Relaxed structures: La3AlC

In La3AlC, every C atom was replaced by B or Ge. Each began in the structure of La3AlC, and the atoms and the lattice relaxed within its symmetry.

La3AlB (Pm-3m), held on the lattice of La3AlC, relaxed in PBE (VASP):
{"group": "Pm-3m", "cell": {"a": 5.202}, "sites": [["Al", "1a", 0, 0, 0], ["B", "1b", 0.5, 0.5, 0.5], ["La", "3c", 0, 0.5, 0.5]]}
